Relaxed structures: ZrAs

Biaxial strain was applied to ZrAs in the (001) plane. Positive strain is tensile. The atoms and the rest of the lattice relaxed, so that the only stress is the imposed one.

ZrAs (Fm-3m), +0.5% biaxial strain in the (001) plane, relaxed in PBE (GPAW):
{"group": "I4/mmm", "cell": {"a": 3.882, "c": 5.454}, "sites": [["As", "2a", 0, 0, 0], ["Zr", "2b", 0, 0, 0.5]]}

ZrAs (Fm-3m), +1% biaxial strain in the (001) plane, relaxed in PBE (GPAW):
{"group": "I4/mmm", "cell": {"a": 3.901, "c": 5.446}, "sites": [["As", "2a", 0, 0, 0], ["Zr", "2b", 0, 0, 0.5]]}

ZrAs (Fm-3m), +1.5% biaxial strain in the (001) plane, relaxed in PBE (GPAW):
{"group": "I4/mmm", "cell": {"a": 3.92, "c": 5.439}, "sites": [["As", "2a", 0, 0, 0], ["Zr", "2b", 0, 0, 0.5]]}

ZrAs (Fm-3m), +1.5% biaxial strain in the (001) plane, other dimensions held, relaxed in PBE (GPAW):
{"group": "I4/mmm", "cell": {"a": 3.92, "c": 5.462}, "sites": [["As", "2a", 0, 0, 0], ["Zr", "2b", 0, 0, 0.5]]}
